Relaxed structures: Cu3AsS4

In Cu3AsS4, one As atom in 4 was replaced by Fe, Co or Se. All runs used one cell of 32 atoms, in which the atoms and the lattice relaxed.

Cu3AsS4 (P-43m), relaxed in r2SCAN+rVV10:
{"group": "P-43m", "cell": {"a": 5.237}, "sites": [["As", "1a", 0, 0, 0], ["Cu", "3c", 0, 0.5, 0.5], ["S", "4e", 0.2528, 0.2528, 0.2528]]}

Fe substituting for As in Cu3AsS4 (P-43m), 1 in 4, spin-polarized, relaxed in r2SCAN:
{"group": "I-43m", "cell": {"a": 10.485}, "sites": [["As", "6b", 0, 0, 0.5], ["Cu", "24g", 0.0022, 0.2486, 0.7514], ["Fe", "2a", 0, 0, 0], ["S", "8c", 0.1243, 0.1243, 0.8757], ["S", "24g", 0.1257, 0.1257, 0.3742]]}

Fe substituting for As in Cu3AsS4 (P-43m), 1 in 4, spin-polarized, relaxed in PBEsol:
{"group": "I-43m", "cell": {"a": 10.395}, "sites": [["As", "6b", 0, 0, 0.5], ["Cu", "24g", 0.0042, 0.2488, 0.7512], ["Fe", "2a", 0, 0, 0], ["S", "8c", 0.1208, 0.1208, 0.8792], ["S", "24g", 0.1275, 0.1275, 0.3702]]}

Fe substituting for As in Cu3AsS4 (P-43m), 1 in 4, spin-polarized, relaxed in r2SCAN+rVV10:
{"group": "I-43m", "cell": {"a": 10.443}, "sites": [["As", "6b", 0, 0, 0.5], ["Cu", "24g", 0.0021, 0.2488, 0.7512], ["Fe", "2a", 0, 0, 0], ["S", "8c", 0.1244, 0.1244, 0.8756], ["S", "24g", 0.1259, 0.1259, 0.3739]]}

Fe substituting for As in Cu3AsS4 (P-43m), 1 in 4, spin-polarized, relaxed in HSE06:
{"group": "I-43m", "cell": {"a": 10.552}, "sites": [["As", "6b", 0, 0, 0.5], ["Cu", "24g", 0.0032, 0.2489, 0.7511], ["Fe", "2a", 0, 0, 0], ["S", "8c", 0.1243, 0.1243, 0.8757], ["S", "24g", 0.1219, 0.1219, 0.3777]]}

Fe substituting for As in Cu3AsS4 (P-43m), 1 in 4, spin-polarized, relaxed in HISS:
{"group": "I-43m", "cell": {"a": 10.519}, "sites": [["As", "6b", 0, 0, 0.5], ["Cu", "24g", 0.0033, 0.2491, 0.7509], ["Fe", "2a", 0, 0, 0], ["S", "8c", 0.1246, 0.1246, 0.8754], ["S", "24g", 0.1206, 0.1206, 0.379]]}

Co substituting for As in Cu3AsS4 (P-43m), 1 in 4, relaxed in r2SCAN:
{"group": "I-43m", "cell": {"a": 10.446}, "sites": [["As", "6b", 0, 0, 0.5], ["Co", "2a", 0, 0, 0], ["Cu", "24g", 0.005, 0.2476, 0.7524], ["S", "8c", 0.1181, 0.1181, 0.8819], ["S", "24g", 0.1263, 0.1263, 0.372]]}

Co substituting for As in Cu3AsS4 (P-43m), 1 in 4, relaxed in PBEsol:
{"group": "I-43m", "cell": {"a": 10.375}, "sites": [["As", "6b", 0, 0, 0.5], ["Co", "2a", 0, 0, 0], ["Cu", "24g", 0.0052, 0.2477, 0.7523], ["S", "8c", 0.1179, 0.1179, 0.8821], ["S", "24g", 0.1283, 0.1283, 0.3694]]}

Co substituting for As in Cu3AsS4 (P-43m), 1 in 4, relaxed in r2SCAN+rVV10:
{"group": "I-43m", "cell": {"a": 10.404}, "sites": [["As", "6b", 0, 0, 0.5], ["Co", "2a", 0, 0, 0], ["Cu", "24g", 0.0053, 0.2477, 0.7523], ["S", "8c", 0.1182, 0.1182, 0.8818], ["S", "24g", 0.1264, 0.1264, 0.3717]]}

Co substituting for As in Cu3AsS4 (P-43m), 1 in 4, relaxed in HSE06:
{"group": "I-43m", "cell": {"a": 10.496}, "sites": [["As", "6b", 0, 0, 0.5], ["Co", "2a", 0, 0, 0], ["Cu", "24g", 0.0054, 0.2476, 0.7524], ["S", "8c", 0.1161, 0.1161, 0.8839], ["S", "24g", 0.1218, 0.1218, 0.3762]]}

Se substituting for As in Cu3AsS4 (P-43m), 1 in 4, relaxed in r2SCAN:
{"group": "I-43m", "cell": {"a": 10.553}, "sites": [["As", "6b", 0, 0, 0.5], ["Cu", "24g", 0.0007, 0.2505, 0.7495], ["S", "8c", 0.1345, 0.1345, 0.8655], ["S", "24g", 0.1256, 0.1256, 0.3741], ["Se", "2a", 0, 0, 0]]}

Se substituting for As in Cu3AsS4 (P-43m), 1 in 4, relaxed in PBEsol:
{"group": "I-43m", "cell": {"a": 10.477}, "sites": [["As", "6b", 0, 0, 0.5], ["Cu", "24g", 0.0002, 0.2505, 0.7495], ["S", "8c", 0.1344, 0.1344, 0.8656], ["S", "24g", 0.1276, 0.1276, 0.3722], ["Se", "2a", 0, 0, 0]]}

Se substituting for As in Cu3AsS4 (P-43m), 1 in 4, relaxed in r2SCAN+rVV10:
{"group": "I-43m", "cell": {"a": 10.507}, "sites": [["As", "6b", 0, 0, 0.5], ["Cu", "24g", 0.0003, 0.2505, 0.7495], ["S", "8c", 0.1345, 0.1345, 0.8655], ["S", "24g", 0.1258, 0.1258, 0.3741], ["Se", "2a", 0, 0, 0]]}

Se substituting for As in Cu3AsS4 (P-43m), 1 in 4, relaxed in HSE06:
{"group": "I-43m", "cell": {"a": 10.596}, "sites": [["As", "6b", 0, 0, 0.5], ["Cu", "24g", 0.0016, 0.2504, 0.7496], ["S", "8c", 0.1288, 0.1288, 0.8712], ["S", "24g", 0.1215, 0.1215, 0.378], ["Se", "2a", 0, 0, 0]]}
